Relaxed structures: KInTe2

In KInTe2, a fraction x of the In atoms was replaced by Al. Every composition used one cell of 8 atoms with 2 of these sites, and the atoms and the lattice relaxed.

KInTe2 (I4/mcm), relaxed in PBEsol (GPAW):
{"group": "I4/mcm", "cell": {"a": 8.535, "c": 7.254}, "sites": [["In", "4b", 0, 0.5, 0.25], ["K", "4a", 0, 0, 0.25], ["Te", "8h", 0.1787, 0.3213, 0]]}

KInTe2 (I4/mcm), relaxed in PBE+D3(BJ) (CP2K):
{"group": "I4/mcm", "cell": {"a": 8.554, "c": 7.322}, "sites": [["In", "4b", 0, 0.5, 0.25], ["K", "4a", 0, 0, 0.25], ["Te", "8h", 0.1808, 0.3192, 0]]}

K2AlInTe4 (I-42m), relaxed in PBEsol (GPAW):
{"group": "I-42m", "cell": {"a": 8.512, "c": 7.089}, "sites": [["Al", "2b", 0, 0, 0.5], ["In", "2a", 0, 0, 0], ["K", "4c", 0, 0.5, 0], ["Te", "8i", 0.1728, 0.1728, 0.7342]]}

K2AlInTe4 (I-42m), relaxed in LDA (Quantum ESPRESSO):
{"group": "I-42m", "cell": {"a": 8.354, "c": 6.998}, "sites": [["Al", "2b", 0, 0, 0.5], ["In", "2a", 0, 0, 0], ["K", "4c", 0, 0.5, 0], ["Te", "8i", 0.1757, 0.1757, 0.734]]}

K2AlInTe4 (I-42m), relaxed in PBE+D3(BJ) (CP2K):
{"group": "I-42m", "cell": {"a": 8.52, "c": 7.135}, "sites": [["Al", "2b", 0, 0, 0.5], ["In", "2a", 0, 0, 0], ["K", "4c", 0, 0.5, 0], ["Te", "8i", 0.1739, 0.1739, 0.7317]]}

KAlTe2 (I4/mcm), relaxed in PBEsol (GPAW):
{"group": "I4/mcm", "cell": {"a": 8.49, "c": 6.894}, "sites": [["Al", "4b", 0, 0.5, 0.25], ["K", "4a", 0, 0, 0.25], ["Te", "8h", 0.1678, 0.3322, 0.5]]}

KAlTe2 (I4/mcm), relaxed in LDA (Quantum ESPRESSO):
{"group": "I4/mcm", "cell": {"a": 8.329, "c": 6.806}, "sites": [["Al", "4b", 0, 0.5, 0.25], ["K", "4a", 0, 0, 0.25], ["Te", "8h", 0.1705, 0.3295, 0]]}

KAlTe2 (I4/mcm), relaxed in PBE+D3(BJ) (CP2K):
{"group": "I4/mcm", "cell": {"a": 8.486, "c": 6.904}, "sites": [["Al", "4b", 0, 0.5, 0.25], ["K", "4a", 0, 0, 0.25], ["Te", "8h", 0.1683, 0.3317, 0.5]]}
